Relaxed structures: Ti2W2Cu

A uniaxial stress strained Ti2W2Cu along [010]. Positive strain is tensile. Indices refer to the conventional cell of the ordered crystal (Cm). On the tetragonal axes of the simpler crystal in which Ti and W aren't told apart, [010] is of the type <001>. The atoms and the rest of the lattice relaxed, so that the only stress is the imposed one.

Ti2W2Cu (Cm), -1% uniaxial strain along [010], relaxed in PBEsol (VASP):
{"group": "Cm", "cell": {"a": 9.627, "b": 3.202, "c": 6.818, "beta": 134.2}, "sites": [["Cu", "2a", 0.2943, 0.5, 0.201], ["Ti", "2a", 0.0918, 0.5, 0.3958], ["Ti", "2a", 0.4036, 0, 0.6006], ["W", "2a", 0.2149, 0, 0.8123], ["W", "2a", 0.4953, 0.5, 0.9902]]}

Ti2W2Cu (Cm), +1% uniaxial strain along [010], relaxed in PBEsol (VASP):
{"group": "Cm", "cell": {"a": 9.546, "b": 3.267, "c": 6.752, "beta": 134.14}, "sites": [["Cu", "2a", 0.2948, 0.5, 0.2008], ["Ti", "2a", 0.092, 0.5, 0.3962], ["Ti", "2a", 0.4037, 0, 0.6008], ["W", "2a", 0.2137, 0, 0.8107], ["W", "2a", 0.4958, 0.5, 0.9915]]}

Ti2W2Cu (Cm), +2% uniaxial strain along [010], relaxed in PBEsol (VASP):
{"group": "Cm", "cell": {"a": 9.505, "b": 3.299, "c": 6.721, "beta": 134.12}, "sites": [["Cu", "2a", 0.295, 0.5, 0.2008], ["Ti", "2a", 0.0921, 0.5, 0.3962], ["Ti", "2a", 0.4037, 0, 0.601], ["W", "2a", 0.2131, 0, 0.8099], ["W", "2a", 0.496, 0.5, 0.9921]]}

Ti2W2Cu (Cm), +2% uniaxial strain along [010], other dimensions held, relaxed in PBEsol (VASP):
{"group": "Cm", "cell": {"a": 9.586, "b": 3.299, "c": 6.784, "beta": 134.16}, "sites": [["Cu", "2a", 0.2936, 0.5, 0.1994], ["Ti", "2a", 0.092, 0.5, 0.3964], ["Ti", "2a", 0.4045, 0, 0.6021], ["W", "2a", 0.2148, 0, 0.811], ["W", "2a", 0.4951, 0.5, 0.991]]}
